Relaxed structures: BaZrSe3

In BaZrSe3, every Se atom was replaced by S or Te. Each began in the structure of BaZrSe3, and the atoms and the lattice relaxed within its symmetry.

BaZrSe3 (P63/mmc), unstable to distortion according to a learned potential, relaxed in PBEsol (VASP):
{"group": "P6_3/mmc", "cell": {"a": 7.062, "c": 6.285}, "sites": [["Ba", "2d", "1/3", "2/3", 0.75], ["Se", "6h", 0.1763, 0.3526, 0.25], ["Zr", "2a", 0, 0, 0]]}

BaZrS3 (P63/mmc), unstable to distortion according to a learned potential, relaxed in PBEsol (VASP):
{"group": "P6_3/mmc", "cell": {"a": 6.762, "c": 6.146}, "sites": [["Ba", "2d", "1/3", "2/3", 0.75], ["S", "6h", 0.1727, 0.3454, 0.25], ["Zr", "2a", 0, 0, 0]]}

BaZrTe3 (P63/mmc), unstable to distortion according to a learned potential, relaxed in PBEsol (VASP):
{"group": "P6_3/mmc", "cell": {"a": 7.642, "c": 6.492}, "sites": [["Ba", "2d", "1/3", "2/3", 0.75], ["Te", "6h", 0.1792, 0.3584, 0.25], ["Zr", "2a", 0, 0, 0]]}

BaZrS3 (P63/mmc), held on the lattice of BaZrSe3, relaxed in PBEsol (VASP):
{"group": "P6_3/mmc", "cell": {"a": 7.064, "c": 6.284}, "sites": [["Ba", "2d", "1/3", "2/3", 0.75], ["S", "6h", 0.1659, 0.3319, 0.25], ["Zr", "2a", 0, 0, 0]]}
